Computed properties of Zr2PdAu3 (P4mm)

The starting structure is a calculated one from the Open Quantum Materials Database.

How was it computed?
Our DFT code relaxed the cell in r2SCAN, with our DFT code's soft PAW datasets, plane waves to 500 eV, Gaussian smearing of 0.1 eV. A copy was also relaxed with the hybrid HSE06 (our DFT code) and PBEsol (our DFT code).

Computing times, on virtual CPUs of a shared AMD EPYC server
Method | k-points | One run
r2SCAN (our DFT code) | 11×11×5 | 73 s on 1 CPU
r2SCAN (VASP) | 11×11×5 | not given
PBEsol (our DFT code) | 11×11×5 | 33 s on 1 CPU
OFR2 (VASP) | 11×11×5 | not given
r2SCAN+SOC (our DFT code) | 11×11×5 | 2.3 min on 1 CPU
HSE06 (our DFT code) | 9×9×4 | 54 s on 6 CPUs
One run is the wall time to compute the 6-atom cell from scratch, at fixed geometry with those k-points, plus any analysis of its bands, orbitals and charges, which differs between methods.

HSE06 tends to make a metal's bands too wide and its moments too large, so a GGA is often nearer to measurement. The density of states is a broadened average over interpolated bands, and can be 20% or more from the value at the Fermi level itself.

Where are the atoms?
data_Zr2PdAu3
_symmetry_space_group_name_H-M 'P4mm'
_symmetry_Int_Tables_number 99
_cell_length_a 3.553
_cell_length_b 3.553
_cell_length_c 8.707
_cell_angle_alpha 90
_cell_angle_beta 90
_cell_angle_gamma 90
loop_
_atom_site_label
_atom_site_fract_x
_atom_site_fract_y
_atom_site_fract_z
Zr1 0 0 0.9998
Zr2 0.5 0.5 0.4904
Pd1 0 0 0.3306
Au1 0 0 0.6594
Au2 0.5 0.5 0.1651
Au3 0.5 0.5 0.8296

What does the calculation predict?
Property | Method and value
Formation energy (eV/atom) | r2SCAN gives −0.737, HSE06 gives −0.762, PBEsol gives −0.726
Volume per atom (Å³) | r2SCAN gives 18.32, HSE06 gives 18.22, PBEsol gives 17.87
Bulk modulus (GPa) | HSE06 gives 164, PBEsol gives 172
Density of states at E_F (states/eV per atom) | r2SCAN gives 0.38, HSE06 gives 0.26, PBEsol gives 0.44
Shear modulus (GPa) | HSE06 gives 63, PBEsol gives 57
Highest phonon at Γ (cm⁻¹) | r2SCAN gives 209, HSE06 gives 213, PBEsol gives 214

It has no band gap in r2SCAN. It has none in HSE06 either. The force field EAM has no result, as it relaxes the crystal to another structure.

What is known of its stability?
At 0 K, r2SCAN finds no imaginary vibration at the zone centre.